Relaxed structures: InAlSb2

The Al and In atoms of InAlSb2 were arranged in different patterns on the sites that they share. All patterns used one cell of 16 atoms with 8 of these sites, and the atoms and the lattice relaxed.

InAlSb2 (Ima2), relaxed in PBEsol (VASP):
{"group": "Ima2", "cell": {"a": 8.966, "b": 8.966, "c": 12.679}, "sites": [["Al", "4a", 0, 0, 0.9997], ["Al", "4b", 0.25, 0.2487, 0.7498], ["In", "4a", 0, 0, 0.5007], ["In", "4b", 0.25, 0.7491, 0.25], ["Sb", "4b", 0.25, 0.0075, 0.879], ["Sb", "4b", 0.25, 0.0086, 0.3707], ["Sb", "8c", 0.008, 0.2418, 0.1251]]}

InAlSb2 (F-43m), relaxed in PBEsol (VASP):
{"group": "F-43m", "cell": {"a": 12.682}, "sites": [["Al", "16e", 0.1247, 0.1247, 0.6247], ["In", "16e", 0.1258, 0.1258, 0.1258], ["Sb", "4a", 0, 0, 0], ["Sb", "4b", 0, 0, 0.5], ["Sb", "24g", 0.0082, 0.25, 0.75]]}
